Relaxed structures: Cd5S3Se2

Films of Cd5S3Se2 with (11-20) faces were cut to different thicknesses. Each has the bulk's composition, and bare surfaces. Indices refer to the conventional cell of the ordered crystal (R3m). On the cubic axes of the simpler crystal in which S and Se aren't told apart, (11-20) is of the type {110}. The in-plane lattice was held at the bulk's, and all atoms relaxed.

Cd5S3Se2 (R3m), relaxed in PBE (VASP):
{"group": "R3m", "cell": {"a": 4.269, "c": 52.348}, "sites": [["Cd", "3a", 0, 0, 0.1989], ["Cd", "3a", 0, 0, 0.4032], ["Cd", "3a", 0, 0, 0.5967], ["Cd", "3a", 0, 0, 0.8011], ["Cd", "3a", 0, 0, 0.9999], ["S", "3a", 0, 0, 0.1498], ["S", "3a", 0, 0, 0.5476], ["S", "3a", 0, 0, 0.7519], ["Se", "3a", 0, 0, 0.352], ["Se", "3a", 0, 0, 0.9488]]}

The (11-20) surface of Cd5S3Se2 (R3m), 4.3 Å film, relaxed in PBE (VASP):
20
Lattice="17.6226 -0.0006 0 -1.034 7.3218 0 0 0 15.1344" pbc="T T F"
Se 14.649 3.069 6.179
Se 0.151 6.127 6.185
S 11.551 0.126 6.398
S 4.316 1.748 6.405
S 7.42 4.6 6.408
Cd 13.816 0.809 7.228
Cd 6.589 2.389 7.231
Cd 16.957 3.833 7.181
Cd 9.689 5.243 7.244
Cd 2.47 6.831 7.187
Cd 10.206 1.582 7.891
Cd 2.987 3.17 7.947
Cd 13.299 4.47 7.906
Cd 6.072 6.05 7.903
Cd 17.474 0.172 7.953
S 7.937 0.939 8.726
S 11.034 3.787 8.737
S 3.799 5.409 8.729
Se 0.668 2.466 8.95
Se 14.132 6.73 8.956

The (11-20) surface of Cd5S3Se2 (R3m), 6.4 Å film, relaxed in PBE (VASP):
30
Lattice="17.6226 -0.0006 0 -1.034 7.3218 0 0 0 17.2687" pbc="T T F"
Se 14.436 3.301 6.242
Se 0.067 6.266 6.248
S 11.36 0.292 6.426
S 4.252 1.812 6.433
S 7.298 4.712 6.436
Cd 16.92 3.839 6.829
Cd 13.744 0.867 6.855
Cd 6.625 2.368 6.926
Cd 9.674 5.266 6.932
Cd 2.536 6.781 6.91
S 7.893 0.961 8.634
Cd 10.469 1.294 8.634
Se 0.67 2.477 8.634
Cd 3.357 2.82 8.634
S 10.951 3.86 8.634
Cd 13.542 4.167 8.634
S 3.799 5.393 8.634
Cd 6.381 5.718 8.634
Se 14.102 6.811 8.634
Cd -0.822 7.137 8.634
Cd 6.625 2.368 10.342
Cd 9.674 5.266 10.337
Cd 13.744 0.867 10.413
Cd 16.92 3.839 10.44
Cd 2.536 6.781 10.359
S 11.36 0.292 10.843
S 4.252 1.812 10.836
S 7.298 4.712 10.833
Se 14.436 3.301 11.026
Se 0.067 6.266 11.021

The (11-20) surface of Cd5S3Se2 (R3m), 8.5 Å film, relaxed in PBE (VASP):
40
Lattice="17.6226 -0.0006 0 -1.034 7.3218 0 0 0 19.4031" pbc="T T F"
Se 14.462 3.272 6.146
Se 0.093 6.247 6.159
S 11.352 0.279 6.41
S 4.272 1.805 6.425
S 7.304 4.702 6.425
Cd 16.889 3.882 6.921
Cd 13.705 0.908 6.957
Cd 2.488 6.82 7.042
Cd 6.601 2.403 7.087
Cd 9.636 5.295 7.078
Cd 13.466 4.248 8.403
Cd -0.935 7.239 8.388
Cd 10.411 1.357 8.503
Cd 3.286 2.907 8.479
Cd 6.307 5.799 8.482
Se 0.631 2.527 8.709
S 10.923 3.889 8.725
S 3.759 5.444 8.729
Se 14.043 6.848 8.712
S 7.863 1 8.754
S 7.346 4.661 10.649
S 11.44 0.228 10.678
S 4.276 1.783 10.674
Se 14.56 3.187 10.691
Se 0.114 6.188 10.694
Cd 6.824 2.138 10.921
Cd 9.894 5.018 10.9
Cd 2.769 6.568 10.924
Cd 13.983 0.587 11
Cd -0.418 3.578 11.015
Cd 10.153 1.634 12.325
Cd 6.084 6.064 12.316
Cd 3.005 3.159 12.361
Cd 13.188 4.569 12.446
Cd 17.406 0.221 12.482
S 7.821 1.041 12.978
S 10.835 3.94 12.993
S 3.755 5.466 12.978
Se 0.61 2.586 13.244
Se 13.945 6.933 13.257
